Trigonal FeAu2Ni4 from first principles

This crystal was derived from FePt2Ni4 (R-3m; itself made from Ni by substitution) by replacing Pt by Au.

Method
We optimised the atoms and lattice with plane-wave PBE, keeping the symmetry. For comparison we relaxed it with the machine-learned potential MACE-MPA-0.

Computing times, on virtual CPUs of a shared Intel Xeon (Granite Rapids) server
Method | k-points | One run
PBE | 15×15×15 | 1.7 min on 16 CPUs
MACE-MPA-0 | n/a | under 1 s on 1 CPU
One run is the wall time to compute the 7-atom cell from scratch, at fixed geometry with those k-points, plus any analysis of its bands, orbitals and charges, which differs between methods.

The density of states is a broadened average over interpolated bands, and can be 20% or more from the value at the Fermi level itself. Bulk FeAu2Ni4 was computed with parallel spins. At its relaxed geometry under PBE, one antiparallel start ends about 75 meV per magnetic atom higher, and no other order was tried.

Structure
The crystal is trigonal (R-3m). Its primitive cell in POSCAR format:
FeAu2Ni4
1.0
-2.7039 0 0
1.352 2.3417 0
0 -1.5611 -14.8444
Fe Ni Au
1 4 2
Direct
0.5 0 0.5
0.9357 0.8714 0.807
0.6451 0.2901 0.9352
0.3549 0.7099 0.0648
0.0643 0.1286 0.193
0.2182 0.4365 0.6547
0.7818 0.5635 0.3453

Stability
At 0 K, MACE-MPA-0 finds no imaginary vibration at the zone centre. In PBE it is unstable against its elements.

Properties
Property | PBE | MACE-MPA-0
Formation energy (eV/atom) | 0.205 | 0.213
Spin moment per atom (μB) | 0.76 | n/a
Volume per atom (Å³) | 13.43 | 13.49
Bulk modulus (GPa) | n/a | 166
Density of states at E_F (states/eV per atom) | 1.41 | n/a

It has no band gap in PBE, and the states at the Fermi level are mainly Ni d. r2SCAN in a DFT program has no result, as it didn't converge within the allowed steps.